Relaxed structures: CaMg2N2

In CaMg2N2, every Ca atom was replaced by Zn, Sr, Cd or Pb. Each began in the structure of CaMg2N2, and the atoms and the lattice relaxed within its symmetry.

CaMg2N2 (P-3m1), relaxed in PBE (GPAW):
{"group": "P-3m1", "cell": {"a": 3.556, "c": 6.119}, "sites": [["Ca", "1b", 0, 0, 0.5], ["Mg", "2d", "1/3", "2/3", 0.8592], ["N", "2d", "1/3", "2/3", 0.2339]]}

CaMg2N2 (P-3m1), relaxed in PBE+D3(BJ) (VASP):
{"group": "P-3m1", "cell": {"a": 3.517, "c": 6.021}, "sites": [["Ca", "1b", 0, 0, 0.5], ["Mg", "2d", "1/3", "2/3", 0.8592], ["N", "2d", "1/3", "2/3", 0.2346]]}

ZnMg2N2 (P-3m1), unstable to distortion according to a learned potential, relaxed in PBE (GPAW):
{"group": "P-3m1", "cell": {"a": 3.485, "c": 5.517}, "sites": [["Mg", "2d", "1/3", "2/3", 0.8309], ["N", "2d", "1/3", "2/3", 0.253], ["Zn", "1b", 0, 0, 0.5]]}

SrMg2N2 (P-3m1), relaxed in PBE (GPAW):
{"group": "P-3m1", "cell": {"a": 3.64, "c": 6.398}, "sites": [["Mg", "2d", "1/3", "2/3", 0.8687], ["N", "2d", "1/3", "2/3", 0.2204], ["Sr", "1b", 0, 0, 0.5]]}

CdMg2N2 (P-3m1), unstable to distortion according to a learned potential, relaxed in PBE (GPAW):
{"group": "P-3m1", "cell": {"a": 3.548, "c": 5.96}, "sites": [["Cd", "1b", 0, 0, 0.5], ["Mg", "2d", "1/3", "2/3", 0.8457], ["N", "2d", "1/3", "2/3", 0.2292]]}

PbMg2N2 (P-3m1), unstable to distortion according to a learned potential, relaxed in PBE (GPAW):
{"group": "P-3m1", "cell": {"a": 3.621, "c": 6.553}, "sites": [["Mg", "2d", "1/3", "2/3", 0.8609], ["N", "2d", "1/3", "2/3", 0.2028], ["Pb", "1b", 0, 0, 0.5]]}

PbMg2N2 (P-3m1), unstable to distortion according to a learned potential, relaxed in PBE+D3(BJ) (VASP):
{"group": "P-3m1", "cell": {"a": 3.582, "c": 6.472}, "sites": [["Mg", "2d", "1/3", "2/3", 0.8613], ["N", "2d", "1/3", "2/3", 0.2034], ["Pb", "1b", 0, 0, 0.5]]}

PbMg2N2 (P-3m1), unstable to distortion according to a learned potential, relaxed in r2SCAN (VASP):
{"group": "P-3m1", "cell": {"a": 3.59, "c": 6.495}, "sites": [["Mg", "2d", "1/3", "2/3", 0.8624], ["N", "2d", "1/3", "2/3", 0.2028], ["Pb", "1b", 0, 0, 0.5]]}

PbMg2N2 (P-3m1), held on the lattice of CaMg2N2, relaxed in PBE (GPAW):
{"group": "P-3m1", "cell": {"a": 3.556, "c": 6.119}, "sites": [["Mg", "2d", "1/3", "2/3", 0.8595], ["N", "2d", "1/3", "2/3", 0.2073], ["Pb", "1b", 0, 0, 0.5]]}
